Relaxed structures: SbO2

A uniaxial stress strained SbO2 along [100]. Positive strain is tensile. The atoms and the rest of the lattice relaxed, so that the only stress is the imposed one.

SbO2 (C2/c), -3% uniaxial strain along [100], relaxed in PBEsol:
{"group": "C2/c", "cell": {"a": 11.705, "b": 4.912, "c": 5.43, "beta": 104.84}, "sites": [["O", "8f", 0.0927, 0.4142, 0.4665], ["O", "8f", 0.1862, 0.0504, 0.1728], ["Sb", "4d", 0.25, 0.25, 0.5], ["Sb", "4e", 0, 0.2754, 0.75]]}

SbO2 (C2/c), -1.5% uniaxial strain along [100], relaxed in PBEsol:
{"group": "C2/c", "cell": {"a": 11.886, "b": 4.89, "c": 5.419, "beta": 104.73}, "sites": [["O", "8f", 0.0932, 0.4137, 0.467], ["O", "8f", 0.1872, 0.051, 0.1731], ["Sb", "4d", 0.25, 0.25, 0.5], ["Sb", "4e", 0, 0.278, 0.75]]}

SbO2 (C2/c), +1.5% uniaxial strain along [100], relaxed in PBEsol:
{"group": "C2/c", "cell": {"a": 12.248, "b": 4.853, "c": 5.395, "beta": 104.78}, "sites": [["O", "8f", 0.0938, 0.4117, 0.4676], ["O", "8f", 0.1895, 0.055, 0.1707], ["Sb", "4d", 0.25, 0.25, 0.5], ["Sb", "4e", 0, 0.2833, 0.75]]}

SbO2 (C2/c), +3% uniaxial strain along [100], relaxed in PBEsol:
{"group": "C2/c", "cell": {"a": 12.428, "b": 4.84, "c": 5.382, "beta": 104.95}, "sites": [["O", "8f", 0.094, 0.4102, 0.4678], ["O", "8f", 0.1908, 0.0582, 0.1683], ["Sb", "4d", 0.25, 0.25, 0.5], ["Sb", "4e", 0, 0.2859, 0.75]]}

SbO2 (C2/c), +3% uniaxial strain along [100], other dimensions held, relaxed in PBEsol:
{"group": "C2/c", "cell": {"a": 12.429, "b": 4.87, "c": 5.418, "beta": 105.15}, "sites": [["O", "8f", 0.0939, 0.4099, 0.4675], ["O", "8f", 0.1909, 0.0546, 0.1713], ["Sb", "4d", 0.25, 0.25, 0.5], ["Sb", "4e", 0, 0.2883, 0.75]]}
